Relaxed structures: Zn2SSe

Biaxial strain was applied to Zn2SSe in the (0001) plane. Positive strain is tensile. The atoms and the rest of the lattice relaxed, so that the only stress is the imposed one.

Zn2SSe (P3m1), -0.8% biaxial strain in the (0001) plane, relaxed in PBEsol (Quantum ESPRESSO):
{"group": "P3m1", "cell": {"a": 3.844, "c": 6.403}, "sites": [["S", "1b", "1/3", "2/3", 0.3751], ["Se", "1c", "2/3", "1/3", 0.8711], ["Zn", "1b", "1/3", "2/3", 0.0138], ["Zn", "1c", "2/3", "1/3", 0.49]]}

Zn2SSe (P3m1), -0.8% biaxial strain in the (0001) plane, relaxed in PBE (GPAW):
{"group": "P3m1", "cell": {"a": 3.911, "c": 6.505}, "sites": [["S", "1b", "1/3", "2/3", 0.375], ["Se", "1c", "2/3", "1/3", 0.8717], ["Zn", "1b", "1/3", "2/3", 0.013], ["Zn", "1c", "2/3", "1/3", 0.4902]]}

Zn2SSe (P3m1), +0.8% biaxial strain in the (0001) plane, relaxed in PBEsol (Quantum ESPRESSO):
{"group": "P3m1", "cell": {"a": 3.906, "c": 6.339}, "sites": [["S", "1b", "1/3", "2/3", 0.3773], ["Se", "1c", "2/3", "1/3", 0.8737], ["Zn", "1b", "1/3", "2/3", 0.0113], ["Zn", "1c", "2/3", "1/3", 0.4878]]}

Zn2SSe (P3m1), +0.8% biaxial strain in the (0001) plane, relaxed in PBE (GPAW):
{"group": "P3m1", "cell": {"a": 3.974, "c": 6.445}, "sites": [["S", "1b", "1/3", "2/3", 0.3769], ["Se", "1c", "2/3", "1/3", 0.8741], ["Zn", "1b", "1/3", "2/3", 0.0107], ["Zn", "1c", "2/3", "1/3", 0.4883]]}

Zn2SSe (P3m1), +1.6% biaxial strain in the (0001) plane, relaxed in PBEsol (Quantum ESPRESSO):
{"group": "P3m1", "cell": {"a": 3.937, "c": 6.308}, "sites": [["S", "1b", "1/3", "2/3", 0.3783], ["Se", "1c", "2/3", "1/3", 0.8749], ["Zn", "1b", "1/3", "2/3", 0.01], ["Zn", "1c", "2/3", "1/3", 0.4867]]}

Zn2SSe (P3m1), +1.6% biaxial strain in the (0001) plane, relaxed in PBE (GPAW):
{"group": "P3m1", "cell": {"a": 4.006, "c": 6.417}, "sites": [["S", "1b", "1/3", "2/3", 0.3778], ["Se", "1c", "2/3", "1/3", 0.8752], ["Zn", "1b", "1/3", "2/3", 0.0096], ["Zn", "1c", "2/3", "1/3", 0.4874]]}

Zn2SSe (P3m1), +1.6% biaxial strain in the (0001) plane, other dimensions held, relaxed in PBEsol (Quantum ESPRESSO):
{"group": "P3m1", "cell": {"a": 3.937, "c": 6.371}, "sites": [["S", "1b", "1/3", "2/3", 0.3773], ["Se", "1c", "2/3", "1/3", 0.8742], ["Zn", "1b", "1/3", "2/3", 0.0108], ["Zn", "1c", "2/3", "1/3", 0.4878]]}

Zn2SSe (P3m1), +1.6% biaxial strain in the (0001) plane, other dimensions held, relaxed in PBE (GPAW):
{"group": "P3m1", "cell": {"a": 4.006, "c": 6.475}, "sites": [["S", "1b", "1/3", "2/3", 0.3769], ["Se", "1c", "2/3", "1/3", 0.8745], ["Zn", "1b", "1/3", "2/3", 0.0103], ["Zn", "1c", "2/3", "1/3", 0.4883]]}
